Relaxed structures: InGa4YN6

In InGa4YN6, one N atom in 18 (site 3 of 6) was replaced by C, O or As. All runs used one cell of 36 atoms, in which the atoms and the lattice relaxed.

C substituting for N (site 3 of 6) in InGa4YN6 (P3m1), 1 in 18, relaxed in PBEsol (VASP):
{"group": "P31m", "cell": {"a": 5.757, "c": 16.419}, "sites": [["C", "1a", 0, 0, 0.6269], ["Ga", "1a", 0, 0, 0.1692], ["Ga", "2b", "1/3", "2/3", 0.1682], ["Ga", "3c", 0, 0.666, 0.6633], ["Ga", "3c", 0, 0.6661, 0.3234], ["Ga", "3c", 0, 0.6681, 0.0145], ["In", "1a", 0, 0, 0.4956], ["In", "2b", "1/3", "2/3", 0.4945], ["N", "1a", 0, 0, 0.2884], ["N", "1a", 0, 0, 0.9747], ["N", "2b", "1/3", "2/3", 0.2876], ["N", "2b", "1/3", "2/3", 0.6261], ["N", "2b", "1/3", "2/3", 0.9794], ["N", "3c", 0, 0.659, 0.7811], ["N", "3c", 0, 0.6661, 0.441], ["N", "3c", 0, 0.6679, 0.1337], ["Y", "1a", 0, 0, 0.8327], ["Y", "2b", "1/3", "2/3", 0.8397]]}

O substituting for N (site 3 of 6) in InGa4YN6 (P3m1), 1 in 18, relaxed in PBEsol (VASP):
{"group": "P31m", "cell": {"a": 5.782, "c": 16.371}, "sites": [["Ga", "1a", 0, 0, 0.1688], ["Ga", "2b", "1/3", "2/3", 0.1686], ["Ga", "3c", 0, 0.6538, 0.6641], ["Ga", "3c", 0, 0.6662, 0.3233], ["Ga", "3c", 0, 0.6669, 0.0145], ["In", "1a", 0, 0, 0.4894], ["In", "2b", "1/3", "2/3", 0.4925], ["N", "1a", 0, 0, 0.2885], ["N", "1a", 0, 0, 0.9774], ["N", "2b", "1/3", "2/3", 0.2882], ["N", "2b", "1/3", "2/3", 0.6265], ["N", "2b", "1/3", "2/3", 0.9775], ["N", "3c", 0, 0.6653, 0.442], ["N", "3c", 0, 0.6668, 0.1337], ["N", "3c", 0, 0.6671, 0.7806], ["O", "1a", 0, 0, 0.6285], ["Y", "1a", 0, 0, 0.8383], ["Y", "2b", "1/3", "2/3", 0.8387]]}

As substituting for N (site 3 of 6) in InGa4YN6 (P3m1), 1 in 18, relaxed in PBEsol (VASP):
{"group": "P31m", "cell": {"a": 5.844, "c": 16.482}, "sites": [["As", "1a", 0, 0, 0.6251], ["Ga", "1a", 0, 0, 0.1712], ["Ga", "2b", "1/3", "2/3", 0.166], ["Ga", "3c", 0, 0.6136, 0.6697], ["Ga", "3c", 0, 0.658, 0.3207], ["Ga", "3c", 0, 0.6716, 0.0157], ["In", "1a", 0, 0, 0.471], ["In", "2b", "1/3", "2/3", 0.493], ["N", "1a", 0, 0, 0.2902], ["N", "1a", 0, 0, 0.9701], ["N", "2b", "1/3", "2/3", 0.2844], ["N", "2b", "1/3", "2/3", 0.6271], ["N", "2b", "1/3", "2/3", 0.9846], ["N", "3c", 0, 0.6448, 0.7863], ["N", "3c", 0, 0.6533, 0.438], ["N", "3c", 0, 0.6713, 0.134], ["Y", "1a", 0, 0, 0.8246], ["Y", "2b", "1/3", "2/3", 0.8471]]}
